Relaxed structures: Y5Ru2Au

One point defect at a time was put into Y5Ru2Au: Ru vacancy (site 1 of 2); Y-on-Ru antisite (site 2 of 2); Ar interstitial. The perfect cell has 32 atoms. Its lattice was held, and the atoms relaxed.

Y5Ru2Au (Fmmm), relaxed in r2SCAN:
{"group": "Fmmm", "cell": {"a": 10.739, "b": 10.741, "c": 13.452}, "sites": [["Au", "8f", 0.25, 0.25, 0.25], ["Ru", "8g", 0.1375, 0, 0.5], ["Ru", "8h", 0, 0.1374, 0], ["Y", "8e", 0.25, 0.25, 0], ["Y", "16m", 0, 0.1649, 0.3639], ["Y", "16n", 0.165, 0, 0.1364]]}

A neutral Ru vacancy (site 1 of 2) in Y5Ru2Au (Fmmm), 32-atom cell, relaxed in r2SCAN:
{"group": "Cmm2", "cell": {"a": 10.741, "b": 13.452, "c": 10.739}, "sites": [["Au", "4c", 0.25, 0.25, 0.5062], ["Au", "4c", 0.25, 0.25, 0.9973], ["Ru", "2a", 0, 0, 0.1128], ["Ru", "2a", 0, 0, 0.3879], ["Ru", "2b", 0, 0.5, 0.8788], ["Ru", "4d", 0.1372, 0.5, 0.2557], ["Ru", "4d", 0.1407, 0, 0.7479], ["Y", "4d", 0.2464, 0, 0.4985], ["Y", "4d", 0.2476, 0, 0.9999], ["Y", "4e", 0, 0.1369, 0.915], ["Y", "4e", 0, 0.1384, 0.5854], ["Y", "4e", 0, 0.3605, 0.4063], ["Y", "4e", 0, 0.3652, 0.0829], ["Y", "8f", 0.1637, 0.1377, 0.2495], ["Y", "8f", 0.1673, 0.3626, 0.7549]]}

A neutral Ru vacancy (site 1 of 2) in Y5Ru2Au (Fmmm), 32-atom cell, relaxed in PBEsol:
{"group": "Cmm2", "cell": {"a": 10.624, "b": 13.238, "c": 10.618}, "sites": [["Au", "4c", 0.25, 0.25, 0.5052], ["Au", "4c", 0.25, 0.25, 0.9975], ["Ru", "2a", 0, 0, 0.1131], ["Ru", "2a", 0, 0, 0.3876], ["Ru", "2b", 0, 0.5, 0.8783], ["Ru", "4d", 0.1369, 0.5, 0.2552], ["Ru", "4d", 0.1408, 0, 0.7484], ["Y", "4d", 0.2462, 0, 0.4983], ["Y", "4d", 0.2481, 0, 0.0002], ["Y", "4e", 0, 0.1373, 0.9142], ["Y", "4e", 0, 0.1386, 0.5865], ["Y", "4e", 0, 0.3603, 0.4066], ["Y", "4e", 0, 0.3642, 0.0836], ["Y", "8f", 0.1631, 0.1385, 0.2496], ["Y", "8f", 0.1662, 0.3619, 0.7546]]}

A neutral Y-on-Ru antisite (site 2 of 2) in Y5Ru2Au (Fmmm), 32-atom cell, relaxed in r2SCAN:
{"group": "Amm2", "cell": {"a": 10.739, "b": 13.452, "c": 10.741}, "sites": [["Au", "8f", 0.2477, 0.2438, 0.9942], ["Ru", "2a", 0, 0, 0.1159], ["Ru", "2a", 0, 0, 0.4002], ["Ru", "2b", 0.5, 0, 0.6171], ["Ru", "4c", 0.1427, 0, 0.7469], ["Ru", "4c", 0.3617, 0, 0.2504], ["Y", "2b", 0.5, 0, 0.8591], ["Y", "4c", 0.2399, 0, 0.0065], ["Y", "4c", 0.2524, 0, 0.5066], ["Y", "4d", 0, 0.1328, 0.9071], ["Y", "4d", 0, 0.1434, 0.5844], ["Y", "4e", 0.5, 0.14, 0.4164], ["Y", "4e", 0.5, 0.1418, 0.1051], ["Y", "8f", 0.1593, 0.1313, 0.2583], ["Y", "8f", 0.3164, 0.1558, 0.7377]]}

A neutral Y-on-Ru antisite (site 2 of 2) in Y5Ru2Au (Fmmm), 32-atom cell, relaxed in PBEsol:
{"group": "Amm2", "cell": {"a": 10.618, "b": 13.238, "c": 10.624}, "sites": [["Au", "8f", 0.2482, 0.2445, 0.9946], ["Ru", "2a", 0, 0, 0.1149], ["Ru", "2a", 0, 0, 0.3964], ["Ru", "2b", 0.5, 0, 0.6185], ["Ru", "4c", 0.1418, 0, 0.7486], ["Ru", "4c", 0.3617, 0, 0.2506], ["Y", "2b", 0.5, 0, 0.865], ["Y", "4c", 0.2406, 0, 0.006], ["Y", "4c", 0.2514, 0, 0.5048], ["Y", "4d", 0, 0.1344, 0.9077], ["Y", "4d", 0, 0.142, 0.585], ["Y", "4e", 0.5, 0.1404, 0.4161], ["Y", "4e", 0.5, 0.1433, 0.1061], ["Y", "8f", 0.1596, 0.1332, 0.2568], ["Y", "8f", 0.3188, 0.1541, 0.7375]]}

A neutral Ar interstitial in Y5Ru2Au (Fmmm), 32-atom cell, relaxed in r2SCAN:
33
Lattice="3.7976 -3.7976 -6.726 3.7976 -3.7976 6.726 -7.5937 -7.5937 0" pbc="T T T"
Y 1.429 -5.284 -5.105
Y -1.343 -10.104 -4.816
Au -0.052 -7.609 -3.39
Ar -0.029 -3.826 -3.364
Au 3.755 -3.804 -3.39
Y -1.289 -12.682 -1.866
Y 1.231 -10.162 -1.864
Y -2.547 -8.904 -1.85
Y 2.495 -6.352 -1.897
Y -1.566 -5.364 -1.757
Y 1.508 -2.289 -1.755
Ru 2.763 -8.63 -0.135
Ru 4.776 -6.616 -0.13
Ru 0.884 -4.742 -0.077
Ru -0.944 -2.914 -0.077
Ru 1 -12.449 -0.013
Y 3.733 -11.43 -0.019
Ru -1.056 -10.393 -0.013
Y -0.037 -7.66 -0.019
Y 7.575 -7.587 -0.017
Y 3.805 -3.818 -0.017
Ru -4.764 -8.562 0.119
Ru -2.887 -6.684 0.119
Y 2.311 -6.166 1.621
Y -1.274 -12.667 1.77
Y 1.22 -10.173 1.771
Y -2.509 -8.938 1.91
Y -1.32 -5.118 1.866
Y 1.26 -2.538 1.862
Au -0.014 -7.647 3.336
Au 3.791 -3.84 3.336
Y 1.243 -5.1 4.829
Y -1.309 -10.142 4.876

A neutral Ar interstitial in Y5Ru2Au (Fmmm), 32-atom cell, relaxed in PBEsol:
33
Lattice="3.7562 -3.7562 -6.6188 3.7562 -3.7562 6.6188 -7.5083 -7.5083 0" pbc="T T T"
Y 1.399 -5.211 -5.022
Y -1.317 -10.002 -4.722
Au -0.048 -7.524 -3.337
Ar -0.03 -3.786 -3.304
Au 3.712 -3.764 -3.336
Y -1.262 -12.531 -1.852
Y 1.211 -10.058 -1.853
Y 2.478 -6.29 -1.878
Y -2.532 -8.79 -1.816
Y -1.545 -5.301 -1.741
Y 1.487 -2.269 -1.742
Ru 2.72 -8.549 -0.129
Ru 4.737 -6.532 -0.128
Ru 0.89 -4.702 -0.1
Ru -0.946 -2.866 -0.1
Ru 0.996 -12.316 -0.016
Y 3.695 -11.306 -0.019
Ru -1.047 -10.273 -0.016
Y -0.038 -7.573 -0.019
Y 7.494 -7.507 -0.018
Y 3.761 -3.774 -0.018
Ru -4.727 -8.483 0.145
Ru -2.838 -6.594 0.146
Y 2.302 -6.113 1.597
Y -1.256 -12.525 1.751
Y 1.205 -10.063 1.75
Y -1.282 -5.038 1.84
Y 1.226 -2.53 1.84
Y -2.49 -8.83 1.896
Au -0.011 -7.561 3.282
Au 3.749 -3.801 3.282
Y 1.223 -5.034 4.741
Y -1.277 -10.044 4.803
